Relaxed structures from a DFT study of P on Si's site in SiC (F-43m)

They can include metastable forms and reference structures, such as a clean host or a free molecule. Learned potentials proposed many of the starting structures, and made any amorphous part.

A periodic cell (C36PSi35, charge +1), relaxed in r2SCAN:
72
Lattice="0 -4.3567 8.7134 8.7134 0 4.3567 -4.3567 8.7134 0" pbc="T T T"
P 0.002 0.001 0.001
C 1.049 1.051 1.05
C -1.09 3.268 1.088
Si 2.18 -0.017 2.18
Si -0.018 2.18 2.183
Si -2.178 4.357 2.182
Si 0.001 6.532 2.178
C 1.087 -1.09 3.27
C -1.092 1.087 3.274
C 3.256 1.089 3.257
C 1.086 3.257 3.26
C -1.089 5.446 3.267
C 3.27 5.44 3.264
C 1.088 7.624 3.266
Si 2.178 6.532 4.338
Si 0 -0.002 4.365
Si 4.35 -0.001 4.352
Si -2.182 2.183 4.361
Si 2.175 2.177 4.357
Si 6.533 2.18 4.373
Si 4.359 4.349 4.357
Si -0.001 4.359 4.355
Si -2.173 6.537 4.358
C 3.267 -1.088 5.446
C 1.086 1.09 5.448
C 5.441 1.088 5.443
C 3.267 3.265 5.442
C -3.267 5.447 5.445
C 5.445 5.444 5.444
C 1.1 5.454 5.444
C 3.305 7.662 5.407
C -1.096 3.269 5.455
Si 0.016 -2.175 6.535
Si 4.362 -2.173 6.532
Si 2.18 0.005 6.534
Si 6.532 0.016 6.537
Si 0.001 2.182 6.538
Si 4.353 2.18 6.536
Si -2.173 4.376 6.534
Si 2.182 4.357 6.531
Si 4.373 6.533 6.536
C 1.086 -1.084 7.625
C 5.457 -1.09 7.62
C -1.099 1.1 7.625
C 3.269 1.088 7.625
C 1.093 3.271 7.623
C 5.445 3.268 7.623
C -1.082 5.448 7.626
C 3.268 5.456 7.614
C -3.305 3.307 7.662
Si 2.181 -2.173 8.697
Si 6.54 -2.178 8.715
Si -0.003 0.008 8.716
Si 4.356 0.001 8.713
Si -2.175 2.179 8.73
Si 2.179 2.178 8.709
Si 0.01 4.357 8.716
Si 4.359 4.361 8.707
C 5.458 -3.267 9.811
C 3.264 -1.102 9.802
C 7.624 -1.098 9.815
C 1.09 1.09 9.802
C 5.446 1.094 9.814
C -1.087 3.269 9.802
C 3.269 3.271 9.798
Si 4.359 -2.183 10.893
Si 2.175 -0.005 10.887
Si 6.536 0 10.897
Si 4.341 2.177 10.888
Si 2.178 4.341 10.889
C 7.663 -3.308 12.02
C 5.455 -1.101 11.98

A periodic cell (C72PSi71, charge +1), relaxed in r2SCAN:
144
Lattice="-8.7134 -6.535 6.535 -8.7134 -6.535 -6.535 8.7134 -6.535 6.535" pbc="T T T"
Si -6.531 -6.555 -4.353
C -7.623 -7.626 -3.265
C -5.456 -5.449 -3.279
Si -10.889 -8.709 -2.181
Si -6.53 -8.72 -2.172
Si -8.713 -6.535 -2.173
Si -4.359 -6.542 -2.181
C -11.977 -9.8 -1.093
C -7.625 -9.802 -1.089
C -3.258 -9.815 -1.086
C -9.804 -7.622 -1.09
C -5.443 -7.629 -1.087
C -3.271 -5.448 -1.094
Si -10.89 -10.892 -0.003
Si -6.537 -10.892 0.002
Si -2.183 -10.889 0.021
Si -8.714 -8.712 -0.001
Si -4.354 -8.717 0.006
Si 0 -8.708 0
Si -6.532 -6.535 0
Si -2.182 -6.536 0
Si -4.355 -4.354 -0.006
Si -0.001 -4.362 0
Si -2.183 -2.182 -0.02
P 0 0 0
C -11.979 -11.982 1.088
C -7.626 -11.978 1.092
C -3.272 -11.979 1.092
C 1.052 -12.019 1.051
C -9.802 -9.801 1.087
C -5.45 -9.801 1.093
C -1.091 -9.8 1.092
C -7.624 -7.623 1.089
C -3.271 -7.623 1.094
C 1.09 -7.625 1.087
C -5.443 -5.442 1.088
C -1.09 -5.446 1.087
C -3.258 -3.256 1.086
C 1.091 -3.271 1.091
C -1.052 -1.051 1.051
Si -10.891 -13.072 2.179
Si -6.537 -13.068 2.178
Si -2.182 -13.05 2.182
Si -13.072 -10.897 2.173
Si -8.717 -10.889 2.18
Si -4.364 -10.885 2.185
Si -0.019 -10.888 2.182
Si -10.897 -8.719 2.172
Si -6.538 -8.709 2.18
Si -2.183 -8.707 2.185
Si 2.175 -8.715 2.174
Si -8.714 -6.535 2.173
Si -4.359 -6.529 2.182
Si 0 -6.535 2.177
Si -2.176 -4.355 2.173
Si 2.183 -4.363 2.184
Si 0.019 -2.182 2.182
C -11.977 -14.163 3.27
C -7.625 -14.158 3.269
C -3.258 -14.156 3.256
C -9.803 -11.982 3.268
C -5.45 -11.977 3.27
C -1.091 -11.979 3.27
C -11.985 -9.806 3.264
C -7.625 -9.791 3.278
C -3.272 -9.799 3.271
C 1.089 -9.814 3.257
C -9.804 -7.627 3.265
C -5.456 -7.622 3.279
C -1.089 -7.623 3.267
C 3.264 -7.628 3.265
C -3.264 -5.442 3.265
C 1.089 -5.447 3.266
C -1.089 -3.257 3.256
C 3.271 -3.272 3.271
Si -10.889 -15.25 4.362
Si -6.53 -15.242 4.351
Si -8.714 -13.07 4.358
Si -4.354 -13.064 4.353
Si -10.897 -10.898 4.351
Si -6.538 -10.89 4.361
Si -2.183 -10.886 4.363
Si 2.175 -10.897 4.355
Si -8.732 -8.717 4.353
Si -4.358 -8.708 4.362
Si -0.004 -8.716 4.355
Si 4.349 -8.72 4.351
Si -6.531 -6.515 4.353
Si -2.177 -6.533 4.356
Si 2.177 -6.538 4.356
Si -4.35 -4.351 4.35
Si 0.004 -4.355 4.354
Si 4.358 -4.362 4.362
C -7.622 -16.335 5.444
C -9.803 -14.16 5.448
C -5.443 -14.157 5.441
C -7.624 -11.98 5.448
C -3.271 -11.976 5.447
C 1.09 -11.983 5.446
C -9.805 -9.805 5.444
C -5.456 -9.791 5.449
C -1.089 -9.804 5.448
C 3.264 -9.805 5.442
C -3.265 -7.623 5.447
C 1.088 -7.628 5.443
C 5.441 -7.627 5.444
C -5.442 -5.444 5.443
C -1.088 -5.442 5.442
C 3.265 -5.447 5.447
C -7.662 -7.586 5.484
Si -6.531 -17.424 6.515
Si -4.36 -15.251 6.529
Si -6.532 -13.069 6.535
Si -2.182 -13.07 6.535
Si -4.359 -10.888 6.541
Si 0 -10.893 6.536
Si -2.177 -8.713 6.538
Si 2.176 -8.714 6.533
Si -4.35 -6.535 6.535
Si 0 -6.535 6.535
Si 4.35 -6.535 6.535
Si -6.531 -8.717 6.555
C -5.456 -16.349 7.621
C -3.271 -14.164 7.622
C -5.442 -11.982 7.628
C -1.09 -11.983 7.625
C -3.264 -9.805 7.628
C 1.089 -9.803 7.624
C -5.441 -7.627 7.627
C -1.088 -7.627 7.628
C 3.265 -7.623 7.623
Si -4.354 -13.076 8.716
Si -2.175 -10.896 8.715
Si 2.183 -10.886 8.707
Si -4.349 -8.72 8.72
Si 0.003 -8.716 8.716
Si 4.358 -8.709 8.708
C -3.257 -11.984 9.814
C 1.091 -11.98 9.8
C -1.089 -9.814 9.814
C 3.271 -9.799 9.799
Si -2.183 -13.09 10.889
Si 0.019 -10.888 10.888
C -1.052 -12.019 12.019

A periodic cell (C36PSi35, charge +1), relaxed in HSE06:
72
Lattice="0 -4.3567 8.7134 8.7134 0 4.3567 -4.3567 8.7134 0" pbc="T T T"
P 0.002 0.001 0.001
C 1.049 1.051 1.05
C -1.09 3.268 1.088
Si 2.18 -0.017 2.18
Si -0.018 2.18 2.183
Si -2.178 4.357 2.182
Si 0.001 6.532 2.178
C 1.087 -1.09 3.27
C -1.092 1.087 3.274
C 3.256 1.089 3.257
C 1.086 3.257 3.26
C -1.089 5.446 3.267
C 3.27 5.44 3.264
C 1.088 7.624 3.266
Si 2.178 6.532 4.338
Si 0 -0.002 4.365
Si 4.35 -0.001 4.352
Si -2.182 2.183 4.361
Si 2.175 2.177 4.357
Si 6.533 2.18 4.373
Si 4.359 4.349 4.357
Si -0.001 4.359 4.355
Si -2.173 6.537 4.358
C 3.267 -1.088 5.446
C 1.086 1.09 5.448
C 5.441 1.088 5.443
C 3.267 3.265 5.442
C -3.267 5.447 5.445
C 5.445 5.444 5.444
C 1.1 5.454 5.444
C 3.305 7.662 5.407
C -1.096 3.269 5.455
Si 0.016 -2.175 6.535
Si 4.362 -2.173 6.532
Si 2.18 0.005 6.534
Si 6.532 0.016 6.537
Si 0.001 2.182 6.538
Si 4.353 2.18 6.536
Si -2.173 4.376 6.534
Si 2.182 4.357 6.531
Si 4.373 6.533 6.536
C 1.086 -1.084 7.625
C 5.457 -1.09 7.62
C -1.099 1.1 7.625
C 3.269 1.088 7.625
C 1.093 3.271 7.623
C 5.445 3.268 7.623
C -1.082 5.448 7.626
C 3.268 5.456 7.614
C -3.305 3.307 7.662
Si 2.181 -2.173 8.697
Si 6.54 -2.178 8.715
Si -0.003 0.008 8.716
Si 4.356 0.001 8.713
Si -2.175 2.179 8.73
Si 2.179 2.178 8.709
Si 0.01 4.357 8.716
Si 4.359 4.361 8.707
C 5.458 -3.267 9.811
C 3.264 -1.102 9.802
C 7.624 -1.098 9.815
C 1.09 1.09 9.802
C 5.446 1.094 9.814
C -1.087 3.269 9.802
C 3.269 3.271 9.798
Si 4.359 -2.183 10.893
Si 2.175 -0.005 10.887
Si 6.536 0 10.897
Si 4.341 2.177 10.888
Si 2.178 4.341 10.889
C 7.663 -3.308 12.02
C 5.455 -1.101 11.98

A periodic cell (C36PSi35, net moment 1 μB), relaxed in HSE06:
72
Lattice="0 -4.3567 8.7134 8.7134 0 4.3567 -4.3567 8.7134 0" pbc="T T T"
P 0.002 0.001 0.001
C 1.049 1.051 1.05
C -1.09 3.268 1.088
Si 2.18 -0.017 2.18
Si -0.018 2.18 2.183
Si -2.178 4.357 2.182
Si 0.001 6.532 2.178
C 1.087 -1.09 3.27
C -1.092 1.087 3.274
C 3.256 1.089 3.257
C 1.086 3.257 3.26
C -1.089 5.446 3.267
C 3.27 5.44 3.264
C 1.088 7.624 3.266
Si 2.178 6.532 4.338
Si 0 -0.002 4.365
Si 4.35 -0.001 4.352
Si -2.182 2.183 4.361
Si 2.175 2.177 4.357
Si 6.533 2.18 4.373
Si 4.359 4.349 4.357
Si -0.001 4.359 4.355
Si -2.173 6.537 4.358
C 3.267 -1.088 5.446
C 1.086 1.09 5.448
C 5.441 1.088 5.443
C 3.267 3.265 5.442
C -3.267 5.447 5.445
C 5.445 5.444 5.444
C 1.1 5.454 5.444
C 3.305 7.662 5.407
C -1.096 3.269 5.455
Si 0.016 -2.175 6.535
Si 4.362 -2.173 6.532
Si 2.18 0.005 6.534
Si 6.532 0.016 6.537
Si 0.001 2.182 6.538
Si 4.353 2.18 6.536
Si -2.173 4.376 6.534
Si 2.182 4.357 6.531
Si 4.373 6.533 6.536
C 1.086 -1.084 7.625
C 5.457 -1.09 7.62
C -1.099 1.1 7.625
C 3.269 1.088 7.625
C 1.093 3.271 7.623
C 5.445 3.268 7.623
C -1.082 5.448 7.626
C 3.268 5.456 7.614
C -3.305 3.307 7.662
Si 2.181 -2.173 8.697
Si 6.54 -2.178 8.715
Si -0.003 0.008 8.716
Si 4.356 0.001 8.713
Si -2.175 2.179 8.73
Si 2.179 2.178 8.709
Si 0.01 4.357 8.716
Si 4.359 4.361 8.707
C 5.458 -3.267 9.811
C 3.264 -1.102 9.802
C 7.624 -1.098 9.815
C 1.09 1.09 9.802
C 5.446 1.094 9.814
C -1.087 3.269 9.802
C 3.269 3.271 9.798
Si 4.359 -2.183 10.893
Si 2.175 -0.005 10.887
Si 6.536 0 10.897
Si 4.341 2.177 10.888
Si 2.178 4.341 10.889
C 7.663 -3.308 12.02
C 5.455 -1.101 11.98

A periodic cell (C36PSi35, charge +1), relaxed in DD-RSH-CAM:
72
Lattice="0 -4.3567 8.7134 8.7134 0 4.3567 -4.3567 8.7134 0" pbc="T T T"
P 0.002 0.001 0.001
C 1.049 1.051 1.05
C -1.09 3.268 1.088
Si 2.18 -0.017 2.18
Si -0.018 2.18 2.183
Si -2.178 4.357 2.182
Si 0.001 6.532 2.178
C 1.087 -1.09 3.27
C -1.092 1.087 3.274
C 3.256 1.089 3.257
C 1.086 3.257 3.26
C -1.089 5.446 3.267
C 3.27 5.44 3.264
C 1.088 7.624 3.266
Si 2.178 6.532 4.338
Si 0 -0.002 4.365
Si 4.35 -0.001 4.352
Si -2.182 2.183 4.361
Si 2.175 2.177 4.357
Si 6.533 2.18 4.373
Si 4.359 4.349 4.357
Si -0.001 4.359 4.355
Si -2.173 6.537 4.358
C 3.267 -1.088 5.446
C 1.086 1.09 5.448
C 5.441 1.088 5.443
C 3.267 3.265 5.442
C -3.267 5.447 5.445
C 5.445 5.444 5.444
C 1.1 5.454 5.444
C 3.305 7.662 5.407
C -1.096 3.269 5.455
Si 0.016 -2.175 6.535
Si 4.362 -2.173 6.532
Si 2.18 0.005 6.534
Si 6.532 0.016 6.537
Si 0.001 2.182 6.538
Si 4.353 2.18 6.536
Si -2.173 4.376 6.534
Si 2.182 4.357 6.531
Si 4.373 6.533 6.536
C 1.086 -1.084 7.625
C 5.457 -1.09 7.62
C -1.099 1.1 7.625
C 3.269 1.088 7.625
C 1.093 3.271 7.623
C 5.445 3.268 7.623
C -1.082 5.448 7.626
C 3.268 5.456 7.614
C -3.305 3.307 7.662
Si 2.181 -2.173 8.697
Si 6.54 -2.178 8.715
Si -0.003 0.008 8.716
Si 4.356 0.001 8.713
Si -2.175 2.179 8.73
Si 2.179 2.178 8.709
Si 0.01 4.357 8.716
Si 4.359 4.361 8.707
C 5.458 -3.267 9.811
C 3.264 -1.102 9.802
C 7.624 -1.098 9.815
C 1.09 1.09 9.802
C 5.446 1.094 9.814
C -1.087 3.269 9.802
C 3.269 3.271 9.798
Si 4.359 -2.183 10.893
Si 2.175 -0.005 10.887
Si 6.536 0 10.897
Si 4.341 2.177 10.888
Si 2.178 4.341 10.889
C 7.663 -3.308 12.02
C 5.455 -1.101 11.98

A periodic cell (C36PSi35, net moment 1 μB), relaxed in DD-RSH-CAM:
72
Lattice="0 -4.3567 8.7134 8.7134 0 4.3567 -4.3567 8.7134 0" pbc="T T T"
P 0.002 0.001 0.001
C 1.049 1.051 1.05
C -1.09 3.268 1.088
Si 2.18 -0.017 2.18
Si -0.018 2.18 2.183
Si -2.178 4.357 2.182
Si 0.001 6.532 2.178
C 1.087 -1.09 3.27
C -1.092 1.087 3.274
C 3.256 1.089 3.257
C 1.086 3.257 3.26
C -1.089 5.446 3.267
C 3.27 5.44 3.264
C 1.088 7.624 3.266
Si 2.178 6.532 4.338
Si 0 -0.002 4.365
Si 4.35 -0.001 4.352
Si -2.182 2.183 4.361
Si 2.175 2.177 4.357
Si 6.533 2.18 4.373
Si 4.359 4.349 4.357
Si -0.001 4.359 4.355
Si -2.173 6.537 4.358
C 3.267 -1.088 5.446
C 1.086 1.09 5.448
C 5.441 1.088 5.443
C 3.267 3.265 5.442
C -3.267 5.447 5.445
C 5.445 5.444 5.444
C 1.1 5.454 5.444
C 3.305 7.662 5.407
C -1.096 3.269 5.455
Si 0.016 -2.175 6.535
Si 4.362 -2.173 6.532
Si 2.18 0.005 6.534
Si 6.532 0.016 6.537
Si 0.001 2.182 6.538
Si 4.353 2.18 6.536
Si -2.173 4.376 6.534
Si 2.182 4.357 6.531
Si 4.373 6.533 6.536
C 1.086 -1.084 7.625
C 5.457 -1.09 7.62
C -1.099 1.1 7.625
C 3.269 1.088 7.625
C 1.093 3.271 7.623
C 5.445 3.268 7.623
C -1.082 5.448 7.626
C 3.268 5.456 7.614
C -3.305 3.307 7.662
Si 2.181 -2.173 8.697
Si 6.54 -2.178 8.715
Si -0.003 0.008 8.716
Si 4.356 0.001 8.713
Si -2.175 2.179 8.73
Si 2.179 2.178 8.709
Si 0.01 4.357 8.716
Si 4.359 4.361 8.707
C 5.458 -3.267 9.811
C 3.264 -1.102 9.802
C 7.624 -1.098 9.815
C 1.09 1.09 9.802
C 5.446 1.094 9.814
C -1.087 3.269 9.802
C 3.269 3.271 9.798
Si 4.359 -2.183 10.893
Si 2.175 -0.005 10.887
Si 6.536 0 10.897
Si 4.341 2.177 10.888
Si 2.178 4.341 10.889
C 7.663 -3.308 12.02
C 5.455 -1.101 11.98
